Relaxed structures: Ta4VN5

One point defect at a time was put into Ta4VN5: V vacancy; B interstitial. The perfect cell has 40 atoms. Its lattice was held, and the atoms relaxed.

A neutral V vacancy in Ta4VN5 (P-6m2), 40-atom cell, spin-polarized, relaxed in r2SCAN:
{"group": "P-6m2", "cell": {"a": 5.814, "c": 14.168}, "sites": [["N", "1a", 0, 0, 0], ["N", "2g", 0, 0, 0.2035], ["N", "2g", 0, 0, 0.4088], ["N", "3j", 0.5006, 0.0011, 0], ["N", "6n", 0.0199, 0.51, 0.4046], ["N", "6n", 0.5005, 0.0011, 0.2056], ["Ta", "2i", "2/3", "1/3", 0.1039], ["Ta", "2i", "2/3", "1/3", 0.3171], ["Ta", "6n", 0.1666, 0.3332, 0.1027], ["Ta", "6n", 0.1677, 0.3354, 0.3072], ["V", "3k", 0.1749, 0.3498, 0.5]]}

A neutral V vacancy in Ta4VN5 (P-6m2), 40-atom cell, spin-polarized, relaxed in PBEsol:
{"group": "P-6m2", "cell": {"a": 5.787, "c": 14.102}, "sites": [["N", "1a", 0, 0, 0], ["N", "2g", 0, 0, 0.2036], ["N", "2g", 0, 0, 0.4088], ["N", "3j", 0.5006, 0.0012, 0], ["N", "6n", 0.0201, 0.5101, 0.4051], ["N", "6n", 0.5008, 0.0015, 0.2058], ["Ta", "2i", "2/3", "1/3", 0.104], ["Ta", "2i", "2/3", "1/3", 0.3173], ["Ta", "6n", 0.1666, 0.3332, 0.1028], ["Ta", "6n", 0.1678, 0.3356, 0.3073], ["V", "3k", 0.1746, 0.3492, 0.5]]}

A neutral V vacancy in Ta4VN5 (P-6m2), 40-atom cell, spin-polarized, relaxed in r2SCAN+D3(BJ):
{"group": "P-6m2", "cell": {"a": 5.794, "c": 14.128}, "sites": [["N", "1a", 0, 0, 0], ["N", "2g", 0, 0, 0.2036], ["N", "2g", 0, 0, 0.409], ["N", "3j", 0.5006, 0.0011, 0], ["N", "6n", 0.0195, 0.5098, 0.405], ["N", "6n", 0.5006, 0.0012, 0.2057], ["Ta", "2i", "2/3", "1/3", 0.1039], ["Ta", "2i", "2/3", "1/3", 0.3172], ["Ta", "6n", 0.1666, 0.3332, 0.1028], ["Ta", "6n", 0.1677, 0.3354, 0.3072], ["V", "3k", 0.1746, 0.3493, 0.5]]}

A neutral B interstitial in Ta4VN5 (P-6m2), 40-atom cell, relaxed in r2SCAN:
{"group": "P3m1", "cell": {"a": 5.814, "c": 14.168}, "sites": [["B", "1a", 0, 0, 0.5864], ["N", "1c", "2/3", "1/3", 0.0033], ["N", "1c", "2/3", "1/3", 0.2054], ["N", "1c", "2/3", "1/3", 0.4058], ["N", "1c", "2/3", "1/3", 0.5977], ["N", "1c", "2/3", "1/3", 0.8017], ["N", "3d", 0.1593, 0.3186, 0.5961], ["N", "3d", 0.1667, 0.3335, 0.2057], ["N", "3d", 0.1668, 0.3336, 0.003], ["N", "3d", 0.1671, 0.3342, 0.8004], ["N", "3d", 0.1677, 0.3354, 0.4069], ["Ta", "1b", "1/3", "2/3", 0.105], ["Ta", "1b", "1/3", "2/3", 0.3081], ["Ta", "1b", "1/3", "2/3", 0.6976], ["Ta", "1b", "1/3", "2/3", 0.902], ["Ta", "3d", 0.3324, 0.1662, 0.3078], ["Ta", "3d", 0.333, 0.1665, 0.9025], ["Ta", "3d", 0.3334, 0.1667, 0.105], ["Ta", "3d", 0.3408, 0.1704, 0.7004], ["V", "1b", "1/3", "2/3", 0.4999], ["V", "3d", 0.3579, 0.1789, 0.4989]]}

A neutral B interstitial in Ta4VN5 (P-6m2), 40-atom cell, relaxed in PBEsol:
{"group": "P3m1", "cell": {"a": 5.787, "c": 14.102}, "sites": [["B", "1a", 0, 0, 0.5867], ["N", "1c", "2/3", "1/3", 0.0033], ["N", "1c", "2/3", "1/3", 0.2057], ["N", "1c", "2/3", "1/3", 0.4065], ["N", "1c", "2/3", "1/3", 0.5969], ["N", "1c", "2/3", "1/3", 0.8016], ["N", "3d", 0.1612, 0.3225, 0.5954], ["N", "3d", 0.1668, 0.3335, 0.2059], ["N", "3d", 0.1668, 0.3336, 0.003], ["N", "3d", 0.1671, 0.3342, 0.8002], ["N", "3d", 0.1677, 0.3355, 0.4075], ["Ta", "1b", "1/3", "2/3", 0.105], ["Ta", "1b", "1/3", "2/3", 0.3083], ["Ta", "1b", "1/3", "2/3", 0.6972], ["Ta", "1b", "1/3", "2/3", 0.9018], ["Ta", "3d", 0.3325, 0.1663, 0.3081], ["Ta", "3d", 0.333, 0.1665, 0.9023], ["Ta", "3d", 0.3334, 0.1667, 0.1051], ["Ta", "3d", 0.3407, 0.1703, 0.6999], ["V", "1b", "1/3", "2/3", 0.5004], ["V", "3d", 0.3556, 0.1778, 0.4993]]}

A neutral B interstitial in Ta4VN5 (P-6m2), 40-atom cell, relaxed in r2SCAN+D3(BJ):
{"group": "P3m1", "cell": {"a": 5.794, "c": 14.128}, "sites": [["B", "1a", 0, 0, 0.5862], ["N", "1c", "2/3", "1/3", 0.0033], ["N", "1c", "2/3", "1/3", 0.2055], ["N", "1c", "2/3", "1/3", 0.4059], ["N", "1c", "2/3", "1/3", 0.5976], ["N", "1c", "2/3", "1/3", 0.8017], ["N", "3d", 0.1596, 0.3193, 0.5958], ["N", "3d", 0.1668, 0.3335, 0.2058], ["N", "3d", 0.1668, 0.3336, 0.003], ["N", "3d", 0.1671, 0.3342, 0.8002], ["N", "3d", 0.1677, 0.3353, 0.4072], ["Ta", "1b", "1/3", "2/3", 0.105], ["Ta", "1b", "1/3", "2/3", 0.3083], ["Ta", "1b", "1/3", "2/3", 0.6974], ["Ta", "1b", "1/3", "2/3", 0.9019], ["Ta", "3d", 0.3324, 0.1662, 0.3079], ["Ta", "3d", 0.333, 0.1665, 0.9025], ["Ta", "3d", 0.3334, 0.1667, 0.1051], ["Ta", "3d", 0.3407, 0.1704, 0.7003], ["V", "1b", "1/3", "2/3", 0.5001], ["V", "3d", 0.3576, 0.1788, 0.4989]]}
